Relaxed structures: B3Al4As6Sb

In B3Al4As6Sb, every Sb atom was replaced by P or Bi. Each began in the structure of B3Al4As6Sb, and the atoms and the lattice relaxed within its symmetry.

B3Al4As6Sb (Imm2), relaxed in r2SCAN (VASP):
{"group": "Imm2", "cell": {"a": 3.755, "b": 3.765, "c": 38.625}, "sites": [["Al", "2a", 0, 0, 0.1482], ["Al", "2a", 0, 0, 0.4327], ["Al", "2a", 0, 0, 0.5707], ["Al", "2a", 0, 0, 0.8552], ["As", "2b", 0, 0.5, 0.0312], ["As", "2b", 0, 0.5, 0.1875], ["As", "2b", 0, 0.5, 0.472], ["As", "2b", 0, 0.5, 0.6093], ["As", "2b", 0, 0.5, 0.7462], ["As", "2b", 0, 0.5, 0.8938], ["B", "2a", 0, 0, 0.0016], ["B", "2a", 0, 0, 0.2755], ["B", "2a", 0, 0, 0.7169], ["Sb", "2b", 0, 0.5, 0.3093]]}

B3Al4As6P (Imm2), relaxed in PBEsol (VASP):
{"group": "Imm2", "cell": {"a": 3.666, "b": 3.677, "c": 38.024}, "sites": [["Al", "2b", 0, 0.5, 0.1524], ["Al", "2b", 0, 0.5, 0.4297], ["Al", "2b", 0, 0.5, 0.5719], ["Al", "2b", 0, 0.5, 0.8491], ["As", "2a", 0, 0, 0.0307], ["As", "2a", 0, 0, 0.308], ["As", "2a", 0, 0, 0.4707], ["As", "2a", 0, 0, 0.6121], ["As", "2a", 0, 0, 0.7482], ["As", "2a", 0, 0, 0.8893], ["B", "2b", 0, 0.5, 0.0008], ["B", "2b", 0, 0.5, 0.2781], ["B", "2b", 0, 0.5, 0.7181], ["P", "2a", 0, 0, 0.1908]]}

B3Al4As6Bi (Imm2), relaxed in PBEsol (VASP):
{"group": "Imm2", "cell": {"a": 3.701, "b": 3.801, "c": 39.039}, "sites": [["Al", "2b", 0, 0.5, 0.148], ["Al", "2b", 0, 0.5, 0.4351], ["Al", "2b", 0, 0.5, 0.5709], ["Al", "2b", 0, 0.5, 0.8583], ["As", "2a", 0, 0, 0.0311], ["As", "2a", 0, 0, 0.1868], ["As", "2a", 0, 0, 0.4737], ["As", "2a", 0, 0, 0.6089], ["As", "2a", 0, 0, 0.7437], ["As", "2a", 0, 0, 0.8954], ["B", "2b", 0, 0.5, 0.0029], ["B", "2b", 0, 0.5, 0.272], ["B", "2b", 0, 0.5, 0.7156], ["Bi", "2a", 0, 0, 0.3077]]}
